Relaxed structures: Ir16SiO31

A second Si atom was put on O sites at different distances from the first, in Si-doped IrO2. All runs used one cell of 48 atoms, in which the atoms and the lattice relaxed.

Ir16SiO31 (R3), relaxed in PBEsol:
{"group": "R3", "cell": {"a": 13.994, "c": 8.32}, "sites": [["Ir", "3a", 0, 0, 0], ["Ir", "9b", 0.0013, 0.7537, 0.0007], ["Ir", "9b", 0.0016, 0.2479, 0.0004], ["Ir", "9b", 0.087, 0.1747, 0.6654], ["Ir", "9b", 0.1668, 0.8327, 0.3339], ["Ir", "9b", 0.1707, 0.0855, 0.3354], ["O", "3a", 0, 0, 0.3796], ["O", "9b", 0.0007, 0.5001, 0.6481], ["O", "9b", 0.0175, 0.1334, 0.8824], ["O", "9b", 0.0183, 0.6349, 0.8851], ["O", "9b", 0.0331, 0.2166, 0.221], ["O", "9b", 0.05, 0.8453, 0.4498], ["O", "9b", 0.0503, 0.3525, 0.4496], ["O", "9b", 0.1297, 0.1165, 0.1197], ["O", "9b", 0.1475, 0.6968, 0.4459], ["O", "9b", 0.1749, 0.825, 0.688], ["O", "9b", 0.1771, 0.4621, 0.2167], ["Si", "3a", 0, 0, 0.5943]]}

Ir8SiO15 (R3), close pair, relaxed in PBEsol:
{"group": "R3", "cell": {"a": 14.205, "c": 8.277}, "sites": [["Ir", "3a", 0, 0, 0.0008], ["Ir", "9b", 0.0001, 0.754, 0.9992], ["Ir", "9b", 0.0876, 0.1767, 0.6643], ["Ir", "9b", 0.0878, 0.4208, 0.6677], ["Ir", "9b", 0.1665, 0.3334, 0.3338], ["Ir", "9b", 0.1775, 0.0897, 0.3371], ["O", "9b", 0.0152, 0.5071, 0.6511], ["O", "9b", 0.0156, 0.1333, 0.8847], ["O", "9b", 0.0196, 0.636, 0.8848], ["O", "9b", 0.0292, 0.2172, 0.225], ["O", "9b", 0.0498, 0.8434, 0.4495], ["O", "9b", 0.0503, 0.3531, 0.4491], ["O", "9b", 0.1342, 0.1186, 0.1158], ["O", "9b", 0.1461, 0.6964, 0.4427], ["O", "9b", 0.1736, 0.8253, 0.684], ["O", "9b", 0.1766, 0.4606, 0.2183], ["Si", "3a", 0, 0, 0.3394], ["Si", "3a", 0, 0, 0.6385]]}

Ir8SiO15 (P1), middle pair, relaxed in PBEsol:
48
Lattice="4.8335 4.8335 4.9291 -5.0408 5.0437 -4.9341 -5.0314 5.0405 4.9217" pbc="T T T"
Ir -5.02 5.053 -4.898
O -4.28 4.313 -3.162
Ir -5.088 7.512 -2.469
Ir -2.523 4.914 -2.407
O -1.806 3.034 -1.692
O -5.795 5.826 -1.707
O -6.977 8.363 -1.655
O -4.326 8.047 -0.75
O -3.293 5.634 -0.679
Ir -0.143 4.945 -0.009
Ir -5.075 5.081 0.021
Ir -2.639 7.387 0.006
Ir -7.586 7.61 0.024
Ir -5.11 9.9 -0.032
O -0.745 1.744 0.745
O -0.892 6.668 0.704
O -5.832 6.804 0.725
O -1.921 9.162 0.689
O -1.827 4.183 0.782
O -6.83 9.28 0.784
O 0.589 4.226 1.732
O 1.566 6.639 1.745
O -3.365 6.728 1.732
O -4.371 9.19 1.674
O -3.378 11.674 1.781
Ir 2.327 4.923 2.437
Ir -0.164 7.396 2.394
Ir -2.651 9.927 2.426
Ir -2.605 5.006 2.492
Ir -5.129 7.49 2.469
Ir -5.094 12.422 2.477
O -1.861 8.222 2.978
O -0.857 5.662 3.173
O -5.837 10.681 3.197
O -4.528 8.302 4.145
O 1.639 5.569 4.18
O -3.347 5.818 4.156
O -3.457 10.72 4.16
O 0.449 7.983 4.315
O -4.469 13.222 4.368
Ir -2.705 7.614 4.765
Ir 2.37 7.27 4.976
Si -0.639 6.969 5.307
O -2.006 9.316 5.593
O 0.533 9.133 6.679
Si -2.944 7.006 6.885
O -1.986 8.041 7.97
O -0.952 10.588 8.136

Ir8SiO15 (P1), far pair, relaxed in PBEsol:
48
Lattice="4.934 4.8404 4.845 -4.938 5.0479 -5.0503 -4.9137 4.8427 4.819" pbc="T T T"
O -4.331 4.408 -3.166
Ir -2.391 4.947 -2.482
Si -5.318 5.508 -2.159
O -6.806 8.222 -1.848
O -1.709 3.072 -1.73
O -4.231 8.191 -0.927
O -3.141 5.611 -0.743
Ir -4.981 9.868 -0.207
Ir -4.883 4.904 -0.061
Ir -2.51 7.382 -0.128
O -1.785 9.151 0.443
O -0.722 1.792 0.628
O -5.686 6.635 0.578
O -0.783 6.66 0.604
O -6.691 9.142 0.571
O -1.699 4.158 0.69
O -4.365 9.02 1.477
O -3.171 11.545 1.473
O 0.733 4.404 1.584
O -3.222 6.609 1.594
O 1.736 6.698 1.613
Si -7.78 11.874 1.772
Ir -2.485 9.813 2.174
Ir -4.859 12.266 2.218
Ir -4.954 7.312 2.296
Ir -0.023 7.355 2.317
Ir -0.03 2.586 2.363
Ir -2.477 4.879 2.42
O -1.75 8.112 2.828
O -5.585 10.511 2.972
O -0.762 5.64 3.101
O -3.181 10.556 3.928
O -4.137 8.109 3.976
O -4.231 12.983 3.984
O -3.219 5.63 4.1
O 1.686 5.593 4.053
O 0.751 8.027 4.058
Ir -2.435 7.372 4.706
Ir -4.89 9.821 4.692
Ir -2.49 12.277 4.688
Ir 2.478 7.272 4.801
O -1.674 9.065 5.437
O -0.703 6.569 5.521
O 0.785 8.918 6.652
Ir -2.469 9.811 7.135
O -1.834 7.873 7.837
O -0.7 10.407 7.885
Ir -0.018 9.715 9.622
